Relaxed structures: Sn3Si3C4Ge2

A uniaxial stress strained Sn3Si3C4Ge2 along [1-100]. Positive strain is tensile. Indices refer to the conventional cell of the ordered crystal (P3m1). The atoms and the rest of the lattice relaxed, so that the only stress is the imposed one.

Sn3Si3C4Ge2 (P3m1), unstable to distortion according to a learned potential, relaxed in rev-vdW-DF2 (VASP):
{"group": "P3m1", "cell": {"a": 3.354, "c": 20.728}, "sites": [["C", "1a", 0, 0, 0.8397], ["C", "1b", "1/3", "2/3", 0.5503], ["C", "1b", "1/3", "2/3", 0.9881], ["C", "1c", "2/3", "1/3", 0.1042], ["Ge", "1a", 0, 0, 0.3706], ["Ge", "1c", "2/3", "1/3", 0.6983], ["Si", "1b", "1/3", "2/3", 0.0797], ["Si", "1b", "1/3", "2/3", 0.6368], ["Si", "1c", "2/3", "1/3", 0.8147], ["Sn", "1a", 0, 0, 0.5029], ["Sn", "1a", 0, 0, 0.9493], ["Sn", "1c", "2/3", "1/3", 0.2154]]}

Sn3Si3C4Ge2 (P3m1), -1% uniaxial strain along [1-100], relaxed in rev-vdW-DF2 (VASP):
{"group": "Cm", "cell": {"a": 5.751, "b": 3.366, "c": 20.756, "beta": 90.37}, "sites": [["C", "2a", 0.0022, 0, 0.4497], ["C", "2a", 0.1672, 0.5, 0.1603], ["C", "2a", 0.3321, 0, 0.8958], ["C", "2a", 0.4997, 0.5, 0.0117], ["Ge", "2a", 0.1681, 0.5, 0.6294], ["Ge", "2a", 0.3346, 0, 0.3015], ["Si", "2a", 0.334, 0, 0.1852], ["Si", "2a", 0.4989, 0.5, 0.9203], ["Si", "2a", 0.4996, 0.5, 0.3633], ["Sn", "2a", 0.1652, 0.5, 0.0508], ["Sn", "2a", 0.168, 0.5, 0.4973], ["Sn", "2a", 0.3303, 0, 0.7847]]}

Sn3Si3C4Ge2 (P3m1), -0.5% uniaxial strain along [1-100], relaxed in rev-vdW-DF2 (VASP):
{"group": "Cm", "cell": {"a": 5.78, "b": 3.361, "c": 20.741, "beta": 90.18}, "sites": [["C", "2a", 0.0011, 0, 0.4497], ["C", "2a", 0.1669, 0.5, 0.1603], ["C", "2a", 0.3328, 0, 0.8958], ["C", "2a", 0.4999, 0.5, 0.0118], ["Ge", "2a", 0.1673, 0.5, 0.6294], ["Ge", "2a", 0.334, 0, 0.3016], ["Si", "2a", 0.3336, 0, 0.1853], ["Si", "2a", 0.4995, 0.5, 0.9203], ["Si", "2a", 0.4997, 0.5, 0.3632], ["Sn", "2a", 0.1659, 0.5, 0.0507], ["Sn", "2a", 0.1672, 0.5, 0.4972], ["Sn", "2a", 0.332, 0, 0.7847]]}

Sn3Si3C4Ge2 (P3m1), +0.5% uniaxial strain along [1-100], relaxed in rev-vdW-DF2 (VASP):
{"group": "Cm", "cell": {"a": 5.838, "b": 3.346, "c": 20.719, "beta": 90.19}, "sites": [["C", "2a", 0.0012, 0, 0.4497], ["C", "2a", 0.1659, 0.5, 0.8958], ["C", "2a", 0.3335, 0, 0.1603], ["C", "2a", 0.4998, 0.5, 0.0119], ["Ge", "2a", 0.1675, 0.5, 0.3018], ["Ge", "2a", 0.3341, 0, 0.6294], ["Si", "2a", 0.167, 0.5, 0.1854], ["Si", "2a", 0.4994, 0.5, 0.9204], ["Si", "2a", 0.4999, 0.5, 0.3631], ["Sn", "2a", 0.1651, 0.5, 0.7846], ["Sn", "2a", 0.3325, 0, 0.0507], ["Sn", "2a", 0.3341, 0, 0.497]]}

Sn3Si3C4Ge2 (P3m1), +1% uniaxial strain along [1-100], relaxed in rev-vdW-DF2 (VASP):
{"group": "Cm", "cell": {"a": 5.867, "b": 3.34, "c": 20.71, "beta": 90.44}, "sites": [["C", "2a", 0.0036, 0, 0.4497], ["C", "2a", 0.1638, 0.5, 0.8958], ["C", "2a", 0.3335, 0, 0.1604], ["C", "2a", 0.4988, 0.5, 0.0121], ["Ge", "2a", 0.1688, 0.5, 0.3018], ["Ge", "2a", 0.3366, 0, 0.6294], ["Si", "2a", 0.0007, 0, 0.363], ["Si", "2a", 0.1673, 0.5, 0.1853], ["Si", "2a", 0.4977, 0.5, 0.9204], ["Sn", "2a", 0.1621, 0.5, 0.7845], ["Sn", "2a", 0.3311, 0, 0.0507], ["Sn", "2a", 0.3362, 0, 0.4969]]}

Sn3Si3C4Ge2 (P3m1), +1% uniaxial strain along [1-100], other dimensions held, relaxed in rev-vdW-DF2 (VASP):
{"group": "Cm", "cell": {"a": 5.867, "b": 3.354, "c": 20.729, "beta": 90.0}, "sites": [["C", "2a", 0.0021, 0, 0.0122], ["C", "2a", 0.1697, 0.5, 0.8961], ["C", "2a", 0.3339, 0, 0.1604], ["C", "2a", 0.4981, 0.5, 0.4494], ["Ge", "2a", 0.1662, 0.5, 0.3018], ["Ge", "2a", 0.3285, 0, 0.629], ["Si", "2a", 0.0029, 0, 0.9207], ["Si", "2a", 0.1671, 0.5, 0.1854], ["Si", "2a", 0.4974, 0.5, 0.3627], ["Sn", "2a", 0.17, 0.5, 0.785], ["Sn", "2a", 0.3301, 0, 0.4965], ["Sn", "2a", 0.334, 0, 0.0508]]}
